Relaxed structures: Al7As6Sb

One point defect at a time was put into Al7As6Sb: As vacancy (site 1 of 6); As vacancy (site 5 of 6); As vacancy (site 6 of 6). The perfect cell has 42 atoms. Its lattice was held, and the atoms relaxed.

A neutral As vacancy (site 1 of 6) in Al7As6Sb (R3m), 42-atom cell, spin-polarized, relaxed in r2SCAN (VASP):
41
Lattice="6.0959 -3.5195 0 6.0959 3.5195 0 -2.032 1.1732 23.2595" pbc="T T T"
Al 0.2 -0.115 0.099
Al 4.108 -0.106 0.141
Al 8.241 0.015 0.141
As 0.079 -0.046 2.582
As 4.109 -0.035 2.61
As 8.181 -0.021 2.61
Al 4.125 -2.382 3.411
Al 2.08 1.145 3.423
Al 6.145 1.146 3.423
As 4.076 -2.353 5.892
As 2.039 1.172 5.897
As 6.1 1.168 5.897
Al 2.033 -1.174 6.714
Al 6.098 -1.174 6.718
Al 4.065 2.345 6.718
As 1.982 -1.144 9.194
As 6.056 -1.146 9.19
As 4.02 2.367 9.19
Al -0.063 0.036 10.017
Al 4.016 0.021 10.009
Al 8.085 0.031 10.009
As 3.982 0.048 12.483
As 8.045 0.047 12.483
As -0.125 0.072 12.496
Al 1.934 1.207 13.273
Al 6.018 1.241 13.273
Al 3.928 -2.268 13.374
As 1.886 1.231 15.73
As 5.973 1.27 15.73
As 3.837 -2.216 15.891
Al 5.972 -1.076 16.502
Al 3.918 2.405 16.502
Al 1.749 -1.01 16.839
As 6.223 -1.197 18.938
As 4.149 2.248 18.938
Al 0.362 -0.209 19.287
Al 4.174 -0.109 19.767
Al 8.277 -0.04 19.767
Sb 0.163 -0.094 22.09
Sb 4.17 -0.07 22.404
Sb 2.145 3.463 22.404

A neutral As vacancy (site 1 of 6) in Al7As6Sb (R3m), 42-atom cell, spin-polarized, relaxed in PBEsol (VASP):
41
Lattice="6.0971 -3.5202 0 6.0971 3.5202 0 -2.0324 1.1734 23.2564" pbc="T T T"
Al 0.155 -0.09 0.123
Al 4.093 -0.085 0.11
Al 8.217 0.018 0.11
As 0.06 -0.035 2.597
As 4.094 -0.02 2.587
As 8.161 -0.015 2.587
Al 4.104 -2.369 3.401
Al 6.13 1.15 3.42
Al 2.069 1.157 3.42
As 4.07 -2.35 5.887
As 2.037 1.175 5.898
As 6.098 1.169 5.898
Al 2.031 -1.172 6.72
Al 6.096 -1.174 6.721
Al 4.065 2.348 6.721
As 6.066 -1.151 9.198
As 1.989 -1.149 9.205
As 4.03 2.362 9.198
Al -0.054 0.031 10.031
Al 4.028 0.015 10.023
Al 8.098 0.024 10.023
As 4.007 0.035 12.502
As 8.07 0.032 12.502
As -0.108 0.062 12.512
Al 1.957 1.188 13.295
Al 6.046 1.231 13.295
Al 3.951 -2.281 13.403
As 1.909 1.212 15.757
As 6.002 1.261 15.757
As 3.862 -2.23 15.924
Al 5.998 -1.085 16.546
Al 3.939 2.389 16.546
Al 1.786 -1.031 16.875
As 6.294 -1.126 18.981
As 4.122 2.152 18.981
Al 0.304 -0.175 19.254
Al 4.013 -0.356 19.649
Al 8.412 0.223 19.649
Sb 0.119 -0.069 22.057
Sb 4.139 -0.069 22.317
Sb 8.226 -0.03 22.317

A neutral As vacancy (site 5 of 6) in Al7As6Sb (R3m), 42-atom cell, spin-polarized, relaxed in r2SCAN (VASP):
41
Lattice="6.0959 -3.5195 0 6.0959 3.5195 0 -2.032 1.1732 23.2595" pbc="T T T"
Al 4.104 0.026 0.326
Al 8.082 0.026 0.33
Al 6.093 3.472 0.326
As 4.121 0.04 2.793
As 8.055 0.042 2.799
As 6.09 3.45 2.793
Al 4.058 -2.342 3.465
Al 2.026 1.176 3.465
Al 6.083 1.181 3.977
As 4.067 -2.348 5.899
As 2.035 1.171 5.899
Al 4.179 2.28 6.535
Al 6.099 -1.062 6.554
Al 8.033 2.288 6.554
As 6.099 -1.139 9.044
As 4.102 2.324 9.032
As 8.1 2.326 9.044
Al 0.002 0.008 9.866
Al 4.058 -0.006 9.866
Al 8.144 -0.009 9.863
As 8.138 -0.006 12.349
As 0.002 0.009 12.351
As 4.057 -0.006 12.351
Al 2.034 1.173 13.18
Al 6.097 1.172 13.159
Al 10.161 1.171 13.18
As 6.096 1.173 15.648
As 2.034 1.174 15.662
As 10.16 1.171 15.662
Al 6.096 -1.171 16.477
Al 4.066 2.345 16.486
Al 8.126 2.345 16.477
As 6.095 -1.172 18.959
As 4.063 2.347 18.976
As 8.126 2.346 18.959
Al 0.004 0.004 19.786
Al 4.063 -0.006 19.786
Al 8.121 0.004 19.787
Sb 0.025 0.017 22.474
Sb 4.062 -0.03 22.474
Sb 8.097 0.018 22.475

A neutral As vacancy (site 5 of 6) in Al7As6Sb (R3m), 42-atom cell, spin-polarized, relaxed in PBEsol (VASP):
41
Lattice="6.0971 -3.5202 0 6.0971 3.5202 0 -2.0324 1.1734 23.2564" pbc="T T T"
Al 4.123 0.033 0.37
Al 8.073 0.033 0.369
Al 6.098 3.454 0.37
As 4.153 0.051 2.835
As 8.041 0.051 2.835
As 6.097 3.418 2.835
Al 4.064 -2.347 3.473
Al 2.032 1.174 3.473
Al 6.096 1.174 4.119
As 4.066 -2.347 5.909
As 2.033 1.173 5.909
Al 6.098 -1.004 6.505
Al 4.213 2.261 6.503
Al 7.983 2.261 6.505
As 6.097 -1.13 9.005
As 4.101 2.326 9.005
As 8.092 2.325 9.005
Al 0 0.014 9.835
Al 4.052 -0.007 9.835
Al 8.141 -0.007 9.835
As 0 0.014 12.328
As 4.053 -0.007 12.328
As 8.139 -0.006 12.328
Al 6.095 1.174 13.133
Al 2.033 1.174 13.163
Al 10.161 1.172 13.163
As 6.095 1.174 15.632
As 2.035 1.175 15.652
As 10.162 1.171 15.652
Al 6.097 -1.17 16.466
Al 4.068 2.345 16.481
Al 8.127 2.345 16.466
As 6.097 -1.172 18.956
As 4.065 2.346 18.981
As 8.128 2.346 18.956
Al 0.007 0.005 19.79
Al 4.064 -0.009 19.79
Al 8.122 0.004 19.79
Sb 0.04 0.023 22.482
Sb 4.065 -0.046 22.482
Sb 8.092 0.022 22.482

A neutral As vacancy (site 6 of 6) in Al7As6Sb (R3m), 42-atom cell, relaxed in r2SCAN (VASP):
41
Lattice="6.0959 -3.5195 0 6.0959 3.5195 0 -2.032 1.1732 23.2595" pbc="T T T"
Al 4.059 0.012 0.166
Al 8.115 -0.001 0.166
Al -0.022 0.013 1.456
As 4.087 0.02 2.587
As 8.122 -0.03 2.587
Al 4.16 -2.402 3.193
Al 1.949 1.09 3.237
Al 6.126 1.287 3.237
As 4.103 -2.369 5.709
As 2.01 1.148 5.736
As 6.106 1.205 5.736
Al 2.054 -1.186 6.564
Al 6.1 -1.17 6.558
Al 4.063 2.341 6.558
As 2.045 -1.181 9.059
As 6.101 -1.167 9.055
As 4.061 2.339 9.055
Al 0.003 -0.002 9.874
Al 4.069 -0.004 9.893
Al 8.134 -0.003 9.893
As -0.001 0.001 12.374
As 4.065 -0.002 12.386
As 8.131 0 12.386
Al 4.066 -2.347 13.223
Al 2.031 1.172 13.208
Al 6.096 1.175 13.208
As 4.06 -2.344 15.726
As 2.028 1.175 15.7
As 6.092 1.176 15.7
Al 2.017 -1.165 16.539
Al 6.101 -1.166 16.539
Al 4.06 2.338 16.539
As 1.997 -1.153 19.036
As 6.116 -1.155 19.036
As 4.058 2.32 19.036
Al -0.052 0.03 19.878
Al 4.057 -0.047 19.865
Al 8.165 0.03 19.865
Sb 4.05 -0.279 22.585
Sb -0.258 0.149 22.608
Sb 8.363 0.151 22.585

A neutral As vacancy (site 6 of 6) in Al7As6Sb (R3m), 42-atom cell, relaxed in PBEsol (VASP):
41
Lattice="6.0971 -3.5202 0 6.0971 3.5202 0 -2.0324 1.1734 23.2564" pbc="T T T"
Al 4.062 0.012 0.159
Al 8.118 -0.004 0.159
Al -0.016 0.009 1.488
As 4.088 0.017 2.588
As 8.127 -0.029 2.588
Al 4.179 -2.413 3.184
Al 1.929 1.08 3.22
Al 6.126 1.31 3.22
As 4.103 -2.369 5.699
As 2.01 1.149 5.723
As 6.107 1.205 5.723
Al 6.101 -1.168 6.549
Al 4.062 2.34 6.549
Al 2.054 -1.186 6.555
As 6.102 -1.166 9.049
As 4.06 2.339 9.049
As 2.046 -1.181 9.053
Al 0.002 -0.001 9.866
Al 4.069 -0.004 9.89
Al 8.135 -0.002 9.89
As -0.002 0.001 12.369
As 4.066 -0.003 12.385
As 8.132 0.001 12.385
Al 4.067 -2.348 13.224
Al 2.031 1.172 13.206
Al 6.097 1.176 13.206
As 4.06 -2.344 15.731
As 2.028 1.175 15.7
As 6.093 1.176 15.7
Al 2.016 -1.164 16.543
Al 6.103 -1.165 16.542
Al 4.061 2.338 16.542
As 1.993 -1.151 19.042
As 6.119 -1.154 19.041
As 4.058 2.318 19.041
Al -0.055 0.032 19.887
Al 4.057 -0.048 19.873
Al 8.167 0.031 19.873
Sb 4.052 -0.318 22.588
Sb -0.288 0.166 22.613
Sb 8.399 0.17 22.588
